Relaxed structures: Zr3Ti5N8

The amount of O in Zr3Ti5N8 was varied, by putting it in place of one N atom (site 1 of 4) in cells of 48 and 16 atoms. In each cell the atoms and the lattice relaxed.

O substituting for N (site 1 of 4) in Zr3Ti5N8 (R-3m), 4.17% O, relaxed in r2SCAN:
48
Lattice="-4.6416 2.6791 0.0002 4.6422 2.6802 -0.0005 -1.5458 -0.8925 -20.206" pbc="T T T"
Ti -1.427 -0.824 -20.168
Ti -3.094 1.651 -20.167
Ti -0.117 1.855 -20.167
N 0.01 0.006 -19.026
N -1.554 2.685 -19.027
N 1.549 2.671 -19.028
Zr 1.55 0.895 -17.686
Zr -1.546 0.893 -17.598
Zr 0.001 3.574 -17.598
N -3.093 1.801 -16.248
N 0.014 1.78 -16.248
N 3.084 1.78 -16.246
Ti 0.01 0.006 -15.056
Ti -1.554 2.684 -15.054
Ti 1.548 2.672 -15.054
N -1.546 0.894 -13.866
N 1.548 0.894 -13.857
N 0.002 3.573 -13.866
Ti -3.094 1.788 -12.67
Ti 0.002 1.785 -12.67
Ti 3.096 1.788 -12.676
N 0.002 0.001 -11.477
N -1.547 2.681 -11.477
N 1.549 2.679 -11.477
Zr -1.546 0.893 -10.104
Zr 1.548 0.894 -10.097
Zr 0 3.574 -10.104
N -3.094 1.785 -8.727
N -0.001 1.788 -8.727
N 3.097 1.788 -8.731
Ti -0.006 -0.003 -7.534
Ti -1.544 2.686 -7.536
Ti 1.555 2.68 -7.536
N -1.547 0.889 -6.341
N 1.552 0.896 -6.345
N -0.003 3.575 -6.342
Ti -3.095 1.787 -5.164
Ti 0.001 1.786 -5.164
Ti 3.093 1.785 -5.118
N -0.007 -0.004 -3.955
N -1.548 2.69 -3.954
N 1.556 2.674 -3.955
Zr -1.547 0.947 -2.603
Zr 1.501 0.866 -2.601
Zr 0.047 3.546 -2.604
N -3.094 1.786 -1.192
N 0 1.787 -1.193
O 3.095 1.787 -1.228

O substituting for N (site 1 of 4) in Zr3Ti5N8 (R-3m), 4.17% O, relaxed in PBEsol:
48
Lattice="-4.6071 2.6594 0.0003 4.6076 2.6602 -0.0006 -1.534 -0.8857 -20.0673" pbc="T T T"
Ti -1.425 -0.823 -20.033
Ti -3.07 1.65 -20.032
Ti -0.106 1.836 -20.032
N 0.012 0.007 -18.897
N 1.538 2.65 -18.899
N -1.544 2.667 -18.898
Zr 1.539 0.888 -17.555
Zr -1.534 0.887 -17.483
Zr 0.001 3.548 -17.483
N -3.07 1.786 -16.133
N 0.012 1.768 -16.134
N 3.063 1.768 -16.131
Ti 0.007 0.004 -14.953
Ti -1.539 2.663 -14.951
Ti 1.537 2.655 -14.951
N -1.534 0.888 -13.771
N 1.537 0.887 -13.764
N 0.002 3.547 -13.771
Ti -3.071 1.775 -12.584
Ti 0.002 1.773 -12.584
Ti 3.073 1.774 -12.588
N 0.002 0.001 -11.403
N -1.536 2.661 -11.403
N 1.537 2.659 -11.403
Zr -1.535 0.887 -10.034
Zr 1.536 0.887 -10.029
Zr 0.001 3.547 -10.035
N -3.07 1.772 -8.662
N 0 1.774 -8.662
N 3.074 1.775 -8.665
Ti -0.002 -0.001 -7.483
Ti -1.532 2.662 -7.485
Ti 1.54 2.662 -7.485
N -1.535 0.882 -6.298
N 1.54 0.889 -6.301
N -0.003 3.549 -6.298
Ti -3.071 1.773 -5.121
Ti 0.001 1.773 -5.121
Ti 3.07 1.772 -5.092
N -0.004 -0.002 -3.933
N -1.536 2.666 -3.933
N 1.541 2.656 -3.933
Zr -1.535 0.93 -2.583
Zr 1.499 0.865 -2.582
Zr 0.038 3.525 -2.583
N -3.071 1.773 -1.185
N 0 1.773 -1.185
O 3.072 1.773 -1.199

O substituting for N (site 1 of 4) in Zr3Ti5N8 (R-3m), 4.17% O, relaxed in HSE06:
48
Lattice="-4.6119 2.6607 0.0005 4.6136 2.6637 -0.001 -1.5347 -0.886 -20.113" pbc="T T T"
Ti -1.403 -0.81 -20.08
Ti -3.071 1.624 -20.077
Ti -0.127 1.852 -20.077
N 0.009 0.005 -18.947
N -1.539 2.667 -18.947
N 1.542 2.659 -18.948
Zr 1.543 0.891 -17.617
Zr -1.534 0.887 -17.504
Zr 0.003 3.552 -17.504
N -3.072 1.794 -16.164
N 0.02 1.767 -16.164
N 3.062 1.768 -16.159
Ti 0.022 0.012 -14.993
Ti 1.54 2.646 -14.989
Ti -1.551 2.672 -14.989
N -1.535 0.89 -13.8
N 1.539 0.888 -13.79
N 0.005 3.55 -13.8
Ti -3.075 1.786 -12.603
Ti 0.011 1.768 -12.604
Ti 3.071 1.773 -12.616
N 0.005 0.003 -11.432
N -1.537 2.664 -11.432
N 1.54 2.661 -11.433
Zr -1.535 0.884 -10.063
Zr 0 3.553 -10.063
Zr 1.541 0.89 -10.041
N -3.073 1.769 -8.678
N -0.003 1.778 -8.679
N 3.081 1.779 -8.686
Ti -0.018 -0.011 -7.498
Ti -1.532 2.676 -7.5
Ti 1.554 2.66 -7.501
N -1.536 0.879 -6.312
N 1.546 0.893 -6.32
N -0.005 3.554 -6.312
Ti -3.074 1.777 -5.151
Ti 0.003 1.773 -5.152
Ti 3.074 1.775 -5.074
N -0.008 -0.004 -3.943
N -1.538 2.675 -3.942
N 1.549 2.655 -3.942
Zr -1.537 0.948 -2.593
Zr 1.485 0.857 -2.588
Zr 0.054 3.52 -2.593
N -3.074 1.772 -1.184
N 0 1.776 -1.185
O 3.076 1.776 -1.228

O substituting for N (site 1 of 4) in Zr3Ti5N8 (R-3m), 12.5% O, relaxed in r2SCAN:
16
Lattice="1.5432 2.6729 0 -1.5432 2.6729 0 0 -1.7819 20.3163" pbc="T T T"
Ti 0 0 0.15
N 0 3.564 1.197
Zr 0 1.782 2.59
N 0 0 3.995
Ti 0 3.564 5.208
N 0 1.782 6.381
Ti 0 0 7.564
N 0 3.564 8.777
Zr 0 1.782 10.164
N 0 0 11.537
Ti 0 3.564 12.7
N 0 1.782 13.917
Ti 0 0 15.152
N 0 3.564 16.282
Zr 0 1.782 17.624
O 0 0 19.133

O substituting for N (site 1 of 4) in Zr3Ti5N8 (R-3m), 12.5% O, relaxed in PBEsol:
16
Lattice="1.5326 2.6546 0 -1.5326 2.6546 0 0 -1.7697 20.1548" pbc="T T T"
Ti 0 0 0.13
N 0 3.539 1.184
Zr 0 1.77 2.57
N 0 0 3.963
Ti 0 3.539 5.16
N 0 1.77 6.329
Ti 0 0 7.508
N 0 3.539 8.701
Zr 0 1.77 10.08
N 0 0 11.45
Ti 0 3.539 12.607
N 0 1.77 13.812
Ti 0 0 15.028
N 0 3.539 16.165
Zr 0 1.77 17.497
O 0 0 18.978

O substituting for N (site 1 of 4) in Zr3Ti5N8 (R-3m), 12.5% O, relaxed in HSE06:
16
Lattice="1.5327 2.6547 0 -1.5327 2.6547 0 0 -1.7698 20.2417" pbc="T T T"
Ti 0 0 0.16
N 0 3.54 1.189
Zr 0 1.77 2.579
N 0 0 3.989
Ti 0 3.54 5.197
N 0 1.77 6.358
Ti 0 0 7.534
N 0 3.54 8.741
Zr 0 1.77 10.128
N 0 0 11.5
Ti 0 3.54 12.642
N 0 1.77 13.861
Ti 0 0 15.103
N 0 3.54 16.204
Zr 0 1.77 17.549
O 0 0 19.078
